Relaxed structures: CuPtSb

Films of CuPtSb with (110) faces were cut to different thicknesses. Each has the bulk's composition, and bare surfaces. Indices refer to the conventional cell of the ordered crystal (F-43m). The in-plane lattice was held at the bulk's, and all atoms relaxed.

The (110) surface of CuPtSb (F-43m), 6.4 Å film, relaxed in r2SCAN:
9
Lattice="6.0935 0 0 0 4.3087 0 0 0 17.2837" pbc="T T F"
Sb 1.585 0 6.357
Pt 3.035 2.154 6.622
Cu 4.345 0 6.955
Pt 0.204 0 8.642
Cu 1.51 2.154 8.642
Sb 4.729 2.154 8.642
Cu 4.345 0 10.328
Pt 3.035 2.154 10.662
Sb 1.585 0 10.927

The (110) surface of CuPtSb (F-43m), 6.4 Å film, relaxed in PBEsol:
9
Lattice="6.0632 0 0 0 4.2873 0 0 0 17.2837" pbc="T T F"
Sb 1.565 0 6.367
Pt 3.018 2.144 6.62
Cu 4.334 0 6.947
Pt 0.203 0 8.642
Cu 1.516 2.144 8.642
Sb 4.7 2.144 8.642
Cu 4.334 0 10.336
Pt 3.018 2.144 10.664
Sb 1.565 0 10.916

The (110) surface of CuPtSb (F-43m), 8.6 Å film, relaxed in r2SCAN:
12
Lattice="6.0935 0 0 0 4.3087 0 0 0 19.4256" pbc="T T F"
Sb 1.561 0 6.243
Pt 2.921 2.154 6.7
Cu 4.282 0 6.941
Pt 0.197 0 8.542
Sb 4.695 2.154 8.635
Cu 1.577 2.154 8.835
Cu 4.624 0 10.59
Sb 1.649 0 10.79
Pt 3.244 2.154 10.884
Cu 1.235 2.154 12.485
Pt 5.967 0 12.726
Sb 4.608 2.154 13.182

The (110) surface of CuPtSb (F-43m), 8.6 Å film, relaxed in PBEsol:
12
Lattice="6.0632 0 0 0 4.2873 0 0 0 19.4256" pbc="T T F"
Sb 1.544 0 6.259
Pt 2.909 2.144 6.706
Cu 4.267 0 6.936
Pt 0.193 0 8.54
Sb 4.666 2.144 8.65
Cu 1.578 2.144 8.836
Cu 4.61 0 10.589
Sb 1.634 0 10.775
Pt 3.225 2.144 10.886
Cu 1.236 2.144 12.489
Pt 5.941 0 12.72
Sb 4.576 2.144 13.166

The (110) surface of CuPtSb (F-43m), 10.7 Å film, relaxed in r2SCAN:
15
Lattice="6.0935 0 0 0 4.3087 0 0 0 21.5674" pbc="T T F"
Sb 1.435 0 6.268
Pt 2.808 2.154 6.68
Cu 4.178 0 6.998
Sb 4.709 2.154 8.485
Pt 0.145 0 8.623
Cu 1.576 2.154 8.914
Sb 1.723 0 10.784
Cu 4.776 0 10.784
Pt 3.407 2.154 10.784
Cu 1.576 2.154 12.653
Pt 0.145 0 12.945
Sb 4.709 2.154 13.083
Cu 4.178 0 14.569
Pt 2.808 2.154 14.888
Sb 1.435 0 15.299

The (110) surface of CuPtSb (F-43m), 10.7 Å film, relaxed in PBEsol:
15
Lattice="6.0632 0 0 0 4.2873 0 0 0 21.5674" pbc="T T F"
Sb 1.423 0 6.287
Pt 2.812 2.144 6.681
Cu 4.187 0 6.976
Sb 4.677 2.144 8.516
Pt 0.142 0 8.625
Cu 1.569 2.144 8.884
Sb 1.694 0 10.784
Cu 4.745 0 10.784
Pt 3.351 2.144 10.784
Cu 1.569 2.144 12.683
Pt 0.142 0 12.942
Sb 4.677 2.144 13.051
Cu 4.187 0 14.592
Pt 2.812 2.144 14.886
Sb 1.423 0 15.28

The (110) surface of CuPtSb (F-43m), 12.9 Å film, relaxed in r2SCAN:
18
Lattice="6.0935 0 0 0 4.3087 0 0 0 23.7093" pbc="T T F"
Sb 1.438 0 6.268
Pt 2.8 2.154 6.663
Cu 4.116 0 7.039
Pt 0.097 0 8.582
Sb 4.645 2.154 8.552
Cu 1.523 2.154 8.879
Sb 1.711 0 10.7
Cu 4.758 0 10.796
Pt 3.286 2.154 10.828
Pt 0.239 0 12.881
Cu 1.711 2.154 12.913
Sb 4.758 2.154 13.009
Cu 4.57 0 14.831
Pt 3.144 2.154 15.127
Sb 1.598 0 15.157
Cu 1.069 2.154 16.67
Pt 5.847 0 17.047
Sb 4.485 2.154 17.441

The (110) surface of CuPtSb (F-43m), 12.9 Å film, relaxed in PBEsol:
18
Lattice="6.0632 0 0 0 4.2873 0 0 0 23.7093" pbc="T T F"
Sb 1.434 0 6.297
Pt 2.804 2.144 6.678
Cu 4.12 0 7.037
Pt 0.1 0 8.59
Sb 4.618 2.144 8.589
Cu 1.525 2.144 8.87
Sb 1.689 0 10.708
Cu 4.718 0 10.781
Pt 3.245 2.144 10.842
Pt 0.213 0 12.867
Cu 1.686 2.144 12.928
Sb 4.721 2.144 13.002
Cu 4.556 0 14.839
Sb 1.586 0 15.12
Pt 3.132 2.144 15.119
Cu 1.088 2.144 16.672
Pt 5.836 0 17.032
Sb 4.466 2.144 17.412
